Relaxed structures: YSc2InN4

One point defect at a time was put into YSc2InN4: Y-on-Sc antisite (site 1 of 2); In vacancy; Y-on-In antisite. The perfect cell has 32 atoms. Its lattice was held, and the atoms relaxed.

A neutral Y-on-Sc antisite (site 1 of 2) in YSc2InN4 (I-4m2), 32-atom cell, relaxed in PBEsol (VASP):
{"group": "I-42m", "cell": {"a": 6.545, "c": 18.482}, "sites": [["In", "4c", 0, 0.5, 0], ["In", "4e", 0, 0, 0.2491], ["N", "4e", 0, 0, 0.1236], ["N", "4e", 0, 0, 0.3795], ["N", "8h", 0, 0.5, 0.1314], ["N", "8i", 0.2437, 0.2437, 0.4954], ["N", "8i", 0.2495, 0.2495, 0.2542], ["Sc", "2b", 0, 0, 0.5], ["Sc", "4d", 0, 0.5, 0.25], ["Sc", "8i", 0.2477, 0.2477, 0.3735], ["Y", "2a", 0, 0, 0], ["Y", "8i", 0.2487, 0.2487, 0.6263]]}

A neutral In vacancy in YSc2InN4 (I-4m2), 32-atom cell, spin-polarized, relaxed in PBEsol (VASP):
{"group": "I-42m", "cell": {"a": 6.545, "c": 18.482}, "sites": [["In", "2a", 0, 0, 0], ["In", "4d", 0, 0.5, 0.25], ["N", "4e", 0, 0, 0.1328], ["N", "4e", 0, 0, 0.3636], ["N", "8h", 0, 0.5, 0.1188], ["N", "8i", 0.2379, 0.2379, 0.0053], ["N", "8i", 0.2498, 0.2498, 0.2465], ["Sc", "4c", 0, 0.5, 0], ["Sc", "4e", 0, 0, 0.2484], ["Sc", "8i", 0.2478, 0.2478, 0.6241], ["Y", "8i", 0.2455, 0.2455, 0.3777]]}

A neutral Y-on-In antisite in YSc2InN4 (I-4m2), 32-atom cell, relaxed in PBEsol (VASP):
{"group": "I-42m", "cell": {"a": 6.545, "c": 18.482}, "sites": [["In", "2a", 0, 0, 0], ["In", "4d", 0, 0.5, 0.25], ["N", "4e", 0, 0, 0.1322], ["N", "4e", 0, 0, 0.37], ["N", "8h", 0, 0.5, 0.1195], ["N", "8i", 0.2498, 0.2498, 0.504], ["N", "8i", 0.2498, 0.2498, 0.7457], ["Sc", "4c", 0, 0.5, 0], ["Sc", "4e", 0, 0, 0.2505], ["Sc", "8i", 0.2492, 0.2492, 0.1255], ["Y", "2b", 0, 0, 0.5], ["Y", "8i", 0.2482, 0.2482, 0.8737]]}
